Tetragonal ZnTl2Se4 from first principles

This crystal was built from ZnIn2Se4 (I-4) by replacing In by Tl.

Structure relaxed by r2SCAN in our DFT code. Also run on that structure: the hybrid HSE06 (VASP). Relaxed separately: PBEsol (our DFT code).

Computing times, on virtual CPUs of a shared AMD EPYC server
Method | k-points | One run
r2SCAN (our DFT code) | 6×6×6 | 84 s on 1 CPU
PBEsol (our DFT code) | 6×6×6 | 35 s on 1 CPU
r2SCAN+D3(BJ) (our DFT code) | 6×6×6 | 49 s on 1 CPU
TASK (VASP) | 6×6×6 | not given
r2SCANh (VASP) | 3×3×3 | not given
HSE06 (VASP) | 3×3×3 | not given
One run is the wall time to compute the 7-atom cell from scratch, at fixed geometry with those k-points, plus any analysis of its bands, orbitals and charges, which differs between methods.

Spin-orbit coupling is left out of the properties listed below, though the crystal holds Tl. For the thermal conductivity, force constants were fitted to randomly displaced supercells, with k-meshes of their own, for the phonons' Boltzmann equation with three-phonon, four-phonon and isotope scattering. The crystal is perfect, ordered and at its 0 K volume, and conduction and scattering by electrons are left out. With r2SCAN or PBEsol, half of about 90 measured crystals came within a fifth and nine in ten within a factor of 2, not counting the softest and most anharmonic, for which no value is given. A learned potential lacks long-range dipole forces, and is typically 10 to 25% from DFT.

The crystal is tetragonal (I-4). Its primitive cell in extended XYZ format, in Å:
7
Lattice="-2.8954 2.8954 5.9262 2.8954 -2.8954 5.9262 2.8954 2.8954 -5.9262" pbc="T T T"
Zn 0 0 0
Se -1.379 1.705 4.384
Se 1.705 1.379 7.468
Se 4.274 1.19 -1.542
Se 1.19 1.516 1.542
Tl 0 0 5.926
Tl 2.895 0 2.963

Property | Method and value
Band gap (eV) | r2SCAN gives 0.60, HSE06 gives 1.03, PBEsol gives 0.15
Formation energy (eV/atom) | r2SCAN gives −0.420, PBEsol gives −0.295
Volume per atom (Å³) | r2SCAN gives 28.39, PBEsol gives 27.20
Mean lattice thermal conductivity at 300 K (W/(m K)) | r2SCAN gives 2.49, PBEsol gives 2.14

In r2SCAN the gap is direct; the valence edge is mainly Se p; the conduction edge is mainly Se p and Tl s.

At 0 K, r2SCAN finds no imaginary vibration at the zone centre.